Relaxed structures: ZrSn2S5Se

Biaxial strain was applied to ZrSn2S5Se in the (0001) plane. Positive strain is tensile. The atoms and the rest of the lattice relaxed, so that the only stress is the imposed one.

ZrSn2S5Se (P3m1), relaxed in rVV10 (our DFT code):
{"group": "P3m1", "cell": {"a": 3.756, "c": 17.68}, "sites": [["S", "1a", 0, 0, 0.2502], ["S", "1a", 0, 0, 0.5815], ["S", "1c", "2/3", "1/3", 0.0908], ["S", "1c", "2/3", "1/3", 0.4181], ["S", "1c", "2/3", "1/3", 0.7438], ["Se", "1a", 0, 0, 0.9128], ["Sn", "1b", "1/3", "2/3", 0.0063], ["Sn", "1b", "1/3", "2/3", 0.3341], ["Zr", "1b", "1/3", "2/3", 0.6624]]}

ZrSn2S5Se (P3m1), relaxed in HSE06+D3(BJ) (our DFT code):
{"group": "P3m1", "cell": {"a": 3.649, "c": 17.232}, "sites": [["S", "1a", 0, 0, 0.2513], ["S", "1a", 0, 0, 0.5801], ["S", "1c", "2/3", "1/3", 0.0889], ["S", "1c", "2/3", "1/3", 0.4185], ["S", "1c", "2/3", "1/3", 0.7465], ["Se", "1a", 0, 0, 0.9119], ["Sn", "1b", "1/3", "2/3", 0.0049], ["Sn", "1b", "1/3", "2/3", 0.3348], ["Zr", "1b", "1/3", "2/3", 0.6631]]}

ZrSn2S5Se (P3m1), relaxed in sX-LDA (VASP):
{"group": "P3m1", "cell": {"a": 3.665, "c": 17.608}, "sites": [["S", "1a", 0, 0, 0.2533], ["S", "1a", 0, 0, 0.5823], ["S", "1c", "2/3", "1/3", 0.0868], ["S", "1c", "2/3", "1/3", 0.4165], ["S", "1c", "2/3", "1/3", 0.744], ["Se", "1a", 0, 0, 0.9146], ["Sn", "1b", "1/3", "2/3", 0.0048], ["Sn", "1b", "1/3", "2/3", 0.3348], ["Zr", "1b", "1/3", "2/3", 0.663]]}

ZrSn2S5Se (P3m1), relaxed in LDA (CP2K):
{"group": "P3m1", "cell": {"a": 3.646, "c": 17.046}, "sites": [["S", "1a", 0, 0, 0.248], ["S", "1a", 0, 0, 0.5785], ["S", "1c", "2/3", "1/3", 0.0933], ["S", "1c", "2/3", "1/3", 0.4189], ["S", "1c", "2/3", "1/3", 0.7455], ["Se", "1a", 0, 0, 0.9131], ["Sn", "1b", "1/3", "2/3", 0.0073], ["Sn", "1b", "1/3", "2/3", 0.3334], ["Zr", "1b", "1/3", "2/3", 0.6619]]}

ZrSn2S5Se (P3m1), -1.6% biaxial strain in the (0001) plane, relaxed in r2SCAN+D3(BJ) (our DFT code):
{"group": "P3m1", "cell": {"a": 3.631, "c": 18.053}, "sites": [["S", "1a", 0, 0, 0.2538], ["S", "1a", 0, 0, 0.5823], ["S", "1c", "2/3", "1/3", 0.0863], ["S", "1c", "2/3", "1/3", 0.4168], ["S", "1c", "2/3", "1/3", 0.744], ["Se", "1a", 0, 0, 0.9141], ["Sn", "1b", "1/3", "2/3", 0.0044], ["Sn", "1b", "1/3", "2/3", 0.3353], ["Zr", "1b", "1/3", "2/3", 0.663]]}

ZrSn2S5Se (P3m1), -1.6% biaxial strain in the (0001) plane, relaxed in rVV10 (our DFT code):
{"group": "P3m1", "cell": {"a": 3.696, "c": 17.899}, "sites": [["S", "1a", 0, 0, 0.2508], ["S", "1a", 0, 0, 0.581], ["S", "1c", "2/3", "1/3", 0.0901], ["S", "1c", "2/3", "1/3", 0.4188], ["S", "1c", "2/3", "1/3", 0.7445], ["Se", "1a", 0, 0, 0.9121], ["Sn", "1b", "1/3", "2/3", 0.0056], ["Sn", "1b", "1/3", "2/3", 0.3347], ["Zr", "1b", "1/3", "2/3", 0.6625]]}

ZrSn2S5Se (P3m1), -1.6% biaxial strain in the (0001) plane, relaxed in SCAN+rVV10 (VASP):
{"group": "P3m1", "cell": {"a": 3.635, "c": 18.066}, "sites": [["S", "1a", 0, 0, 0.2531], ["S", "1a", 0, 0, 0.5825], ["S", "1c", "2/3", "1/3", 0.087], ["S", "1c", "2/3", "1/3", 0.416], ["S", "1c", "2/3", "1/3", 0.744], ["Se", "1a", 0, 0, 0.9147], ["Sn", "1b", "1/3", "2/3", 0.005], ["Sn", "1b", "1/3", "2/3", 0.3345], ["Zr", "1b", "1/3", "2/3", 0.6632]]}

ZrSn2S5Se (P3m1), -1.6% biaxial strain in the (0001) plane, relaxed in HSE06+D3(BJ) (our DFT code):
{"group": "P3m1", "cell": {"a": 3.591, "c": 17.4}, "sites": [["S", "1a", 0, 0, 0.2512], ["S", "1a", 0, 0, 0.5797], ["S", "1c", "2/3", "1/3", 0.0886], ["S", "1c", "2/3", "1/3", 0.4192], ["S", "1c", "2/3", "1/3", 0.7476], ["Se", "1a", 0, 0, 0.9109], ["Sn", "1b", "1/3", "2/3", 0.0041], ["Sn", "1b", "1/3", "2/3", 0.3352], ["Zr", "1b", "1/3", "2/3", 0.6635]]}

ZrSn2S5Se (P3m1), -1.6% biaxial strain in the (0001) plane, relaxed in sX-LDA (VASP):
{"group": "P3m1", "cell": {"a": 3.606, "c": 17.812}, "sites": [["S", "1a", 0, 0, 0.2536], ["S", "1a", 0, 0, 0.5818], ["S", "1c", "2/3", "1/3", 0.0862], ["S", "1c", "2/3", "1/3", 0.4173], ["S", "1c", "2/3", "1/3", 0.7448], ["Se", "1a", 0, 0, 0.9137], ["Sn", "1b", "1/3", "2/3", 0.004], ["Sn", "1b", "1/3", "2/3", 0.3354], ["Zr", "1b", "1/3", "2/3", 0.6632]]}

ZrSn2S5Se (P3m1), -1.6% biaxial strain in the (0001) plane, relaxed in LDA (CP2K):
{"group": "P3m1", "cell": {"a": 3.587, "c": 17.27}, "sites": [["S", "1a", 0, 0, 0.2492], ["S", "1a", 0, 0, 0.578], ["S", "1c", "2/3", "1/3", 0.092], ["S", "1c", "2/3", "1/3", 0.42], ["S", "1c", "2/3", "1/3", 0.7461], ["Se", "1a", 0, 0, 0.912], ["Sn", "1b", "1/3", "2/3", 0.0061], ["Sn", "1b", "1/3", "2/3", 0.3345], ["Zr", "1b", "1/3", "2/3", 0.6619]]}

ZrSn2S5Se (P3m1), -0.8% biaxial strain in the (0001) plane, relaxed in r2SCAN+D3(BJ) (our DFT code):
{"group": "P3m1", "cell": {"a": 3.661, "c": 17.966}, "sites": [["S", "1a", 0, 0, 0.2539], ["S", "1a", 0, 0, 0.5826], ["S", "1c", "2/3", "1/3", 0.0863], ["S", "1c", "2/3", "1/3", 0.4165], ["S", "1c", "2/3", "1/3", 0.7436], ["Se", "1a", 0, 0, 0.9144], ["Sn", "1b", "1/3", "2/3", 0.0045], ["Sn", "1b", "1/3", "2/3", 0.3351], ["Zr", "1b", "1/3", "2/3", 0.663]]}

ZrSn2S5Se (P3m1), -0.8% biaxial strain in the (0001) plane, relaxed in rVV10 (our DFT code):
{"group": "P3m1", "cell": {"a": 3.726, "c": 17.791}, "sites": [["S", "1a", 0, 0, 0.2505], ["S", "1a", 0, 0, 0.5812], ["S", "1c", "2/3", "1/3", 0.0904], ["S", "1c", "2/3", "1/3", 0.4185], ["S", "1c", "2/3", "1/3", 0.7442], ["Se", "1a", 0, 0, 0.9124], ["Sn", "1b", "1/3", "2/3", 0.0059], ["Sn", "1b", "1/3", "2/3", 0.3344], ["Zr", "1b", "1/3", "2/3", 0.6625]]}

ZrSn2S5Se (P3m1), -0.8% biaxial strain in the (0001) plane, relaxed in SCAN+rVV10 (VASP):
{"group": "P3m1", "cell": {"a": 3.665, "c": 17.983}, "sites": [["S", "1a", 0, 0, 0.2529], ["S", "1a", 0, 0, 0.5828], ["S", "1c", "2/3", "1/3", 0.0871], ["S", "1c", "2/3", "1/3", 0.4155], ["S", "1c", "2/3", "1/3", 0.7437], ["Se", "1a", 0, 0, 0.9152], ["Sn", "1b", "1/3", "2/3", 0.0054], ["Sn", "1b", "1/3", "2/3", 0.3342], ["Zr", "1b", "1/3", "2/3", 0.6632]]}

ZrSn2S5Se (P3m1), -0.8% biaxial strain in the (0001) plane, relaxed in HSE06+D3(BJ) (our DFT code):
{"group": "P3m1", "cell": {"a": 3.62, "c": 17.318}, "sites": [["S", "1a", 0, 0, 0.2513], ["S", "1a", 0, 0, 0.5798], ["S", "1c", "2/3", "1/3", 0.0888], ["S", "1c", "2/3", "1/3", 0.4189], ["S", "1c", "2/3", "1/3", 0.7469], ["Se", "1a", 0, 0, 0.9115], ["Sn", "1b", "1/3", "2/3", 0.0046], ["Sn", "1b", "1/3", "2/3", 0.335], ["Zr", "1b", "1/3", "2/3", 0.6632]]}

ZrSn2S5Se (P3m1), -0.8% biaxial strain in the (0001) plane, relaxed in sX-LDA (VASP):
{"group": "P3m1", "cell": {"a": 3.636, "c": 17.713}, "sites": [["S", "1a", 0, 0, 0.2535], ["S", "1a", 0, 0, 0.582], ["S", "1c", "2/3", "1/3", 0.0865], ["S", "1c", "2/3", "1/3", 0.4169], ["S", "1c", "2/3", "1/3", 0.7443], ["Se", "1a", 0, 0, 0.9142], ["Sn", "1b", "1/3", "2/3", 0.0044], ["Sn", "1b", "1/3", "2/3", 0.3351], ["Zr", "1b", "1/3", "2/3", 0.6631]]}

ZrSn2S5Se (P3m1), -0.8% biaxial strain in the (0001) plane, relaxed in LDA (CP2K):
{"group": "P3m1", "cell": {"a": 3.616, "c": 17.16}, "sites": [["S", "1a", 0, 0, 0.2486], ["S", "1a", 0, 0, 0.5783], ["S", "1c", "2/3", "1/3", 0.0926], ["S", "1c", "2/3", "1/3", 0.4195], ["S", "1c", "2/3", "1/3", 0.7459], ["Se", "1a", 0, 0, 0.9125], ["Sn", "1b", "1/3", "2/3", 0.0066], ["Sn", "1b", "1/3", "2/3", 0.334], ["Zr", "1b", "1/3", "2/3", 0.6619]]}

ZrSn2S5Se (P3m1), +0.8% biaxial strain in the (0001) plane, relaxed in r2SCAN+D3(BJ) (our DFT code):
{"group": "P3m1", "cell": {"a": 3.72, "c": 17.782}, "sites": [["S", "1a", 0, 0, 0.2538], ["S", "1a", 0, 0, 0.5832], ["S", "1c", "2/3", "1/3", 0.0866], ["S", "1c", "2/3", "1/3", 0.4158], ["S", "1c", "2/3", "1/3", 0.7428], ["Se", "1a", 0, 0, 0.9152], ["Sn", "1b", "1/3", "2/3", 0.0051], ["Sn", "1b", "1/3", "2/3", 0.3347], ["Zr", "1b", "1/3", "2/3", 0.6628]]}

ZrSn2S5Se (P3m1), +0.8% biaxial strain in the (0001) plane, relaxed in rVV10 (our DFT code):
{"group": "P3m1", "cell": {"a": 3.786, "c": 17.565}, "sites": [["S", "1a", 0, 0, 0.2498], ["S", "1a", 0, 0, 0.5817], ["S", "1c", "2/3", "1/3", 0.0913], ["S", "1c", "2/3", "1/3", 0.4177], ["S", "1c", "2/3", "1/3", 0.7435], ["Se", "1a", 0, 0, 0.9132], ["Sn", "1b", "1/3", "2/3", 0.0068], ["Sn", "1b", "1/3", "2/3", 0.3337], ["Zr", "1b", "1/3", "2/3", 0.6623]]}

ZrSn2S5Se (P3m1), +0.8% biaxial strain in the (0001) plane, relaxed in SCAN+rVV10 (VASP):
{"group": "P3m1", "cell": {"a": 3.724, "c": 17.826}, "sites": [["S", "1a", 0, 0, 0.2527], ["S", "1a", 0, 0, 0.5845], ["S", "1c", "2/3", "1/3", 0.0866], ["S", "1c", "2/3", "1/3", 0.4144], ["S", "1c", "2/3", "1/3", 0.7436], ["Se", "1a", 0, 0, 0.9155], ["Sn", "1b", "1/3", "2/3", 0.0054], ["Sn", "1b", "1/3", "2/3", 0.3335], ["Zr", "1b", "1/3", "2/3", 0.6639]]}

ZrSn2S5Se (P3m1), +0.8% biaxial strain in the (0001) plane, relaxed in HSE06+D3(BJ) (our DFT code):
{"group": "P3m1", "cell": {"a": 3.679, "c": 17.141}, "sites": [["S", "1a", 0, 0, 0.2512], ["S", "1a", 0, 0, 0.5804], ["S", "1c", "2/3", "1/3", 0.0891], ["S", "1c", "2/3", "1/3", 0.4181], ["S", "1c", "2/3", "1/3", 0.746], ["Se", "1a", 0, 0, 0.9124], ["Sn", "1b", "1/3", "2/3", 0.0052], ["Sn", "1b", "1/3", "2/3", 0.3346], ["Zr", "1b", "1/3", "2/3", 0.663]]}

ZrSn2S5Se (P3m1), +0.8% biaxial strain in the (0001) plane, relaxed in sX-LDA (VASP):
{"group": "P3m1", "cell": {"a": 3.694, "c": 17.501}, "sites": [["S", "1a", 0, 0, 0.253], ["S", "1a", 0, 0, 0.5825], ["S", "1c", "2/3", "1/3", 0.0872], ["S", "1c", "2/3", "1/3", 0.4159], ["S", "1c", "2/3", "1/3", 0.7436], ["Se", "1a", 0, 0, 0.9152], ["Sn", "1b", "1/3", "2/3", 0.0053], ["Sn", "1b", "1/3", "2/3", 0.3344], ["Zr", "1b", "1/3", "2/3", 0.6629]]}

ZrSn2S5Se (P3m1), +0.8% biaxial strain in the (0001) plane, relaxed in LDA (CP2K):
{"group": "P3m1", "cell": {"a": 3.675, "c": 16.927}, "sites": [["S", "1a", 0, 0, 0.2473], ["S", "1a", 0, 0, 0.5787], ["S", "1c", "2/3", "1/3", 0.0941], ["S", "1c", "2/3", "1/3", 0.4183], ["S", "1c", "2/3", "1/3", 0.7452], ["Se", "1a", 0, 0, 0.9137], ["Sn", "1b", "1/3", "2/3", 0.008], ["Sn", "1b", "1/3", "2/3", 0.3328], ["Zr", "1b", "1/3", "2/3", 0.6618]]}

ZrSn2S5Se (P3m1), +1.6% biaxial strain in the (0001) plane, relaxed in r2SCAN+D3(BJ) (our DFT code):
{"group": "P3m1", "cell": {"a": 3.75, "c": 17.683}, "sites": [["S", "1a", 0, 0, 0.2537], ["S", "1a", 0, 0, 0.5835], ["S", "1c", "2/3", "1/3", 0.0869], ["S", "1c", "2/3", "1/3", 0.4154], ["S", "1c", "2/3", "1/3", 0.7424], ["Se", "1a", 0, 0, 0.9156], ["Sn", "1b", "1/3", "2/3", 0.0055], ["Sn", "1b", "1/3", "2/3", 0.3344], ["Zr", "1b", "1/3", "2/3", 0.6628]]}

ZrSn2S5Se (P3m1), +1.6% biaxial strain in the (0001) plane, relaxed in rVV10 (our DFT code):
{"group": "P3m1", "cell": {"a": 3.816, "c": 17.442}, "sites": [["S", "1a", 0, 0, 0.2493], ["S", "1a", 0, 0, 0.5819], ["S", "1c", "2/3", "1/3", 0.0919], ["S", "1c", "2/3", "1/3", 0.4173], ["S", "1c", "2/3", "1/3", 0.7432], ["Se", "1a", 0, 0, 0.9136], ["Sn", "1b", "1/3", "2/3", 0.0073], ["Sn", "1b", "1/3", "2/3", 0.3332], ["Zr", "1b", "1/3", "2/3", 0.6623]]}

ZrSn2S5Se (P3m1), +1.6% biaxial strain in the (0001) plane, relaxed in SCAN+rVV10 (VASP):
{"group": "P3m1", "cell": {"a": 3.753, "c": 17.669}, "sites": [["S", "1a", 0, 0, 0.2525], ["S", "1a", 0, 0, 0.5814], ["S", "1c", "2/3", "1/3", 0.0902], ["S", "1c", "2/3", "1/3", 0.4141], ["S", "1c", "2/3", "1/3", 0.7403], ["Se", "1a", 0, 0, 0.9184], ["Sn", "1b", "1/3", "2/3", 0.0089], ["Sn", "1b", "1/3", "2/3", 0.3334], ["Zr", "1b", "1/3", "2/3", 0.6608]]}

ZrSn2S5Se (P3m1), +1.6% biaxial strain in the (0001) plane, relaxed in HSE06+D3(BJ) (our DFT code):
{"group": "P3m1", "cell": {"a": 3.708, "c": 17.046}, "sites": [["S", "1a", 0, 0, 0.2512], ["S", "1a", 0, 0, 0.5807], ["S", "1c", "2/3", "1/3", 0.0892], ["S", "1c", "2/3", "1/3", 0.4176], ["S", "1c", "2/3", "1/3", 0.7456], ["Se", "1a", 0, 0, 0.9128], ["Sn", "1b", "1/3", "2/3", 0.0055], ["Sn", "1b", "1/3", "2/3", 0.3343], ["Zr", "1b", "1/3", "2/3", 0.663]]}

ZrSn2S5Se (P3m1), +1.6% biaxial strain in the (0001) plane, relaxed in sX-LDA (VASP):
{"group": "P3m1", "cell": {"a": 3.724, "c": 17.388}, "sites": [["S", "1a", 0, 0, 0.2526], ["S", "1a", 0, 0, 0.5828], ["S", "1c", "2/3", "1/3", 0.0877], ["S", "1c", "2/3", "1/3", 0.4153], ["S", "1c", "2/3", "1/3", 0.7432], ["Se", "1a", 0, 0, 0.9157], ["Sn", "1b", "1/3", "2/3", 0.0058], ["Sn", "1b", "1/3", "2/3", 0.3339], ["Zr", "1b", "1/3", "2/3", 0.6629]]}

ZrSn2S5Se (P3m1), +1.6% biaxial strain in the (0001) plane, relaxed in LDA (CP2K):
{"group": "P3m1", "cell": {"a": 3.704, "c": 16.8}, "sites": [["S", "1a", 0, 0, 0.2465], ["S", "1a", 0, 0, 0.5788], ["S", "1c", "2/3", "1/3", 0.0951], ["S", "1c", "2/3", "1/3", 0.4176], ["S", "1c", "2/3", "1/3", 0.7449], ["Se", "1a", 0, 0, 0.9144], ["Sn", "1b", "1/3", "2/3", 0.0089], ["Sn", "1b", "1/3", "2/3", 0.332], ["Zr", "1b", "1/3", "2/3", 0.6617]]}

ZrSn2S5Se (P3m1), +1.6% biaxial strain in the (0001) plane, other dimensions held, relaxed in r2SCAN+D3(BJ) (our DFT code):
{"group": "P3m1", "cell": {"a": 3.75, "c": 17.878}, "sites": [["S", "1a", 0, 0, 0.2546], ["S", "1a", 0, 0, 0.5843], ["S", "1c", "2/3", "1/3", 0.0858], ["S", "1c", "2/3", "1/3", 0.4148], ["S", "1c", "2/3", "1/3", 0.7417], ["Se", "1a", 0, 0, 0.9162], ["Sn", "1b", "1/3", "2/3", 0.0052], ["Sn", "1b", "1/3", "2/3", 0.3346], ["Zr", "1b", "1/3", "2/3", 0.6628]]}

ZrSn2S5Se (P3m1), +1.6% biaxial strain in the (0001) plane, other dimensions held, relaxed in rVV10 (our DFT code):
{"group": "P3m1", "cell": {"a": 3.816, "c": 17.68}, "sites": [["S", "1a", 0, 0, 0.2505], ["S", "1a", 0, 0, 0.5829], ["S", "1c", "2/3", "1/3", 0.0906], ["S", "1c", "2/3", "1/3", 0.4165], ["S", "1c", "2/3", "1/3", 0.7423], ["Se", "1a", 0, 0, 0.9144], ["Sn", "1b", "1/3", "2/3", 0.007], ["Sn", "1b", "1/3", "2/3", 0.3334], ["Zr", "1b", "1/3", "2/3", 0.6624]]}

ZrSn2S5Se (P3m1), +1.6% biaxial strain in the (0001) plane, other dimensions held, relaxed in SCAN+rVV10 (VASP):
{"group": "P3m1", "cell": {"a": 3.753, "c": 17.914}, "sites": [["S", "1a", 0, 0, 0.2582], ["S", "1a", 0, 0, 0.585], ["S", "1c", "2/3", "1/3", 0.0817], ["S", "1c", "2/3", "1/3", 0.4184], ["S", "1c", "2/3", "1/3", 0.7416], ["Se", "1a", 0, 0, 0.9123], ["Sn", "1b", "1/3", "2/3", 0.0012], ["Sn", "1b", "1/3", "2/3", 0.3384], ["Zr", "1b", "1/3", "2/3", 0.6632]]}

ZrSn2S5Se (P3m1), +1.6% biaxial strain in the (0001) plane, other dimensions held, relaxed in HSE06+D3(BJ) (our DFT code):
{"group": "P3m1", "cell": {"a": 3.708, "c": 17.233}, "sites": [["S", "1a", 0, 0, 0.2522], ["S", "1a", 0, 0, 0.5815], ["S", "1c", "2/3", "1/3", 0.0881], ["S", "1c", "2/3", "1/3", 0.4171], ["S", "1c", "2/3", "1/3", 0.745], ["Se", "1a", 0, 0, 0.9133], ["Sn", "1b", "1/3", "2/3", 0.0051], ["Sn", "1b", "1/3", "2/3", 0.3346], ["Zr", "1b", "1/3", "2/3", 0.6631]]}

ZrSn2S5Se (P3m1), +1.6% biaxial strain in the (0001) plane, other dimensions held, relaxed in sX-LDA (VASP):
{"group": "P3m1", "cell": {"a": 3.724, "c": 17.609}, "sites": [["S", "1a", 0, 0, 0.2539], ["S", "1a", 0, 0, 0.5838], ["S", "1c", "2/3", "1/3", 0.0863], ["S", "1c", "2/3", "1/3", 0.4147], ["S", "1c", "2/3", "1/3", 0.7423], ["Se", "1a", 0, 0, 0.9164], ["Sn", "1b", "1/3", "2/3", 0.0054], ["Sn", "1b", "1/3", "2/3", 0.3343], ["Zr", "1b", "1/3", "2/3", 0.6629]]}

ZrSn2S5Se (P3m1), +1.6% biaxial strain in the (0001) plane, other dimensions held, relaxed in LDA (CP2K):
{"group": "P3m1", "cell": {"a": 3.704, "c": 17.046}, "sites": [["S", "1a", 0, 0, 0.248], ["S", "1a", 0, 0, 0.5798], ["S", "1c", "2/3", "1/3", 0.0937], ["S", "1c", "2/3", "1/3", 0.4169], ["S", "1c", "2/3", "1/3", 0.7437], ["Se", "1a", 0, 0, 0.9153], ["Sn", "1b", "1/3", "2/3", 0.0086], ["Sn", "1b", "1/3", "2/3", 0.3324], ["Zr", "1b", "1/3", "2/3", 0.6616]]}
